Relaxed structures: CrCo5Al4

Films of CrCo5Al4 were cut with (110) or (101) faces. Each has the bulk's composition, and bare surfaces. Indices refer to the conventional cell of the ordered crystal (P4/mmm). On the cubic axes of the simpler crystal in which Al and Cr aren't told apart, (110) is of the type {110} and (101) is of the type {510}. The in-plane lattice was held at the bulk's, and all atoms relaxed.

The (101) surface of CrCo5Al4 (P4/mmm), 11.1 Å film, spin-polarized, relaxed in PBEsol:
40
Lattice="14.4372 0 0 0 2.8187 0 0 0 23.5265" pbc="T T F"
Al 8.183 0 6.578
Co 1.052 1.409 6.649
Al 11.221 0 7.138
Co 4.026 1.409 7.065
Cr 13.979 0 7.547
Co 6.602 1.409 7.602
Al 2.306 0 8.129
Co 9.482 1.409 8.051
Al 4.994 0 8.739
Co 12.311 1.409 8.756
Al 7.763 0 9.229
Co 0.514 1.409 9.253
Al 10.572 0 9.803
Co 3.327 1.409 9.874
Cr 13.362 0 10.39
Co 6.116 1.409 10.392
Al 1.665 0 10.945
Co 8.893 1.409 10.882
Al 4.447 0 11.503
Co 11.719 1.409 11.479
Al 7.238 0 12.023
Co 14.404 1.409 12.047
Al 10.021 0 12.581
Co 2.793 1.409 12.645
Cr 12.761 0 13.136
Co 5.57 1.409 13.135
Al 1.114 0 13.724
Co 8.359 1.409 13.652
Al 3.923 0 14.297
Co 11.172 1.409 14.273
Al 6.692 0 14.788
Co 13.813 1.409 14.771
Al 9.379 0 15.397
Co 2.204 1.409 15.475
Co 5.083 1.409 15.925
Cr 12.144 0 15.979
Al 0.465 0 16.389
Co 7.659 1.409 16.461
Al 3.503 0 16.949
Co 10.634 1.409 16.877
